Relaxed structures: Sb2S3

Sheets with different numbers of (001) layers were taken from layered Sb2S3, stacked as in the bulk. Each sheet stands free in vacuum, and its atoms and in-plane lattice relaxed.

A sheet of Sb2S3 (C2/m), 3 layers, relaxed in PBE+D3(BJ) (VASP):
30
Lattice="7.2483 -0.0012 0 -0.9917 3.6608 0 0 0 37.2864" pbc="T T F"
S 6.227 1.687 6.361
S 2.467 0.668 6.581
Sb 0.336 0.091 7.783
Sb 3.203 2.832 7.959
S 1.44 2.355 9.631
S 4.809 1.303 9.744
Sb 3.033 0.822 11.424
Sb 5.884 3.559 11.512
S 3.785 2.99 12.797
S 0.11 1.994 12.865
S 1.623 0.44 15.532
S 5.303 1.436 15.452
Sb 5.775 3.529 16.808
Sb 2.371 2.607 16.905
S 0.6 2.127 18.586
S 3.953 1.071 18.701
Sb 2.182 0.591 20.381
Sb 5.034 3.328 20.479
S 6.499 1.76 21.835
S 2.93 2.758 21.755
S 4.444 1.204 24.421
S 0.769 0.208 24.49
Sb 4.926 3.299 25.774
Sb 1.52 2.376 25.863
S -0.256 1.895 27.543
S 3.113 0.843 27.655
Sb 1.351 0.366 29.327
Sb 4.217 3.107 29.504
S 2.086 2.53 30.706
S 5.574 1.51 30.926
